Relaxed structures: Ca2PdIn

Films of Ca2PdIn with (110) faces were cut to different thicknesses. Each has the bulk's composition, and bare surfaces. Indices refer to the conventional cell of the ordered crystal (P4/mmm). The in-plane lattice was held at the bulk's, and all atoms relaxed.

The (110) surface of Ca2PdIn (P4/mmm), 5.0 Å film, relaxed in r2SCAN:
8
Lattice="7.6395 0 0 0 5.0918 0 0 0 15.4826" pbc="T T F"
Ca 1.775 2.546 6.315
Ca 5.864 2.546 6.315
In 3.82 0 6.612
Pd 0 0 6.953
Pd 0 2.546 8.53
In 3.82 2.546 8.871
Ca 1.775 0 9.167
Ca 5.864 0 9.167

The (110) surface of Ca2PdIn (P4/mmm), 5.0 Å film, relaxed in PBEsol:
8
Lattice="7.5564 0 0 0 5.037 0 0 0 15.4826" pbc="T T F"
Ca 1.754 2.519 6.313
Ca 5.803 2.519 6.313
In 3.778 0 6.633
Pd 0 0 6.97
Pd 0 2.519 8.512
In 3.778 2.519 8.85
Ca 1.754 0 9.17
Ca 5.803 0 9.17

The (110) surface of Ca2PdIn (P4/mmm), 5.0 Å film, relaxed in r2SCAN+SOC:
8
Lattice="7.6417 0 0 0 5.0901 0 0 0 15.4826" pbc="T T F"
Ca 1.776 2.545 6.313
Ca 5.866 2.545 6.313
In 3.821 0 6.617
Pd 0 0 6.958
Pd 0 2.545 8.525
In 3.821 2.545 8.866
Ca 1.776 0 9.17
Ca 5.866 0 9.17

The (110) surface of Ca2PdIn (P4/mmm), 7.4 Å film, relaxed in r2SCAN:
12
Lattice="7.6395 0 0 0 5.0918 0 0 0 17.9652" pbc="T T F"
Ca 1.762 2.546 6.373
Ca 5.878 2.546 6.373
In 3.82 0 6.457
Pd 0 0 6.674
Ca 1.694 0 8.983
Ca 5.946 0 8.983
Pd 0 2.546 8.983
In 3.82 2.546 8.983
Pd 0 0 11.291
In 3.82 0 11.508
Ca 1.762 2.546 11.592
Ca 5.878 2.546 11.592

The (110) surface of Ca2PdIn (P4/mmm), 7.4 Å film, relaxed in PBEsol:
12
Lattice="7.5564 0 0 0 5.037 0 0 0 17.9652" pbc="T T F"
Ca 1.726 2.519 6.399
Ca 5.83 2.519 6.399
In 3.778 0 6.53
Pd 0 0 6.695
Ca 1.668 0 8.983
Ca 5.888 0 8.983
Pd 0 2.519 8.983
In 3.778 2.519 8.983
Pd 0 0 11.27
In 3.778 0 11.435
Ca 1.726 2.519 11.566
Ca 5.83 2.519 11.566

The (110) surface of Ca2PdIn (P4/mmm), 7.4 Å film, relaxed in r2SCAN+SOC:
12
Lattice="7.6417 0 0 0 5.0901 0 0 0 17.9652" pbc="T T F"
Ca 1.762 2.545 6.376
Ca 5.88 2.545 6.376
In 3.821 0 6.464
Pd 0 0 6.676
Ca 1.695 0 8.983
Ca 5.946 0 8.983
Pd 0 2.545 8.983
In 3.821 2.545 8.983
Pd 0 0 11.289
In 3.821 0 11.502
Ca 1.762 2.545 11.589
Ca 5.88 2.545 11.589

The (110) surface of Ca2PdIn (P4/mmm), 9.9 Å film, relaxed in r2SCAN:
16
Lattice="7.6395 0 0 0 5.0918 0 0 0 20.4478" pbc="T T F"
Ca 1.763 2.546 6.224
Ca 5.877 2.546 6.224
In 3.82 0 6.485
Pd 0 0 6.73
Pd 0 2.546 8.619
In 3.82 2.546 8.677
Ca 1.714 0 9.025
Ca 5.925 0 9.025
Ca 1.714 2.546 11.423
Ca 5.925 2.546 11.423
Pd 0 0 11.829
In 3.82 0 11.771
Pd 0 2.546 13.718
In 3.82 2.546 13.963
Ca 1.763 0 14.223
Ca 5.877 0 14.223

The (110) surface of Ca2PdIn (P4/mmm), 9.9 Å film, relaxed in PBEsol:
16
Lattice="7.5564 0 0 0 5.037 0 0 0 20.4478" pbc="T T F"
Ca 1.739 2.519 6.255
Ca 5.818 2.519 6.255
In 3.778 0 6.54
Pd 0 0 6.767
Pd 0 2.519 8.622
In 3.778 2.519 8.705
Ca 1.69 0 9.04
Ca 5.867 0 9.04
Ca 1.69 2.519 11.407
Ca 5.867 2.519 11.407
In 3.778 0 11.743
Pd 0 0 11.825
Pd 0 2.519 13.681
In 3.778 2.519 13.908
Ca 1.739 0 14.193
Ca 5.818 0 14.193

The (110) surface of Ca2PdIn (P4/mmm), 9.9 Å film, relaxed in r2SCAN+SOC:
16
Lattice="7.6417 0 0 0 5.0901 0 0 0 20.4478" pbc="T T F"
Ca 1.764 2.545 6.224
Ca 5.878 2.545 6.224
In 3.821 0 6.487
Pd 0 0 6.733
Pd 0 2.545 8.618
In 3.821 2.545 8.679
Ca 1.715 0 9.025
Ca 5.926 0 9.025
Ca 1.715 2.545 11.422
Ca 5.926 2.545 11.422
Pd 0 0 11.83
In 3.821 0 11.769
Pd 0 2.545 13.715
In 3.821 2.545 13.961
Ca 1.764 0 14.223
Ca 5.878 0 14.223
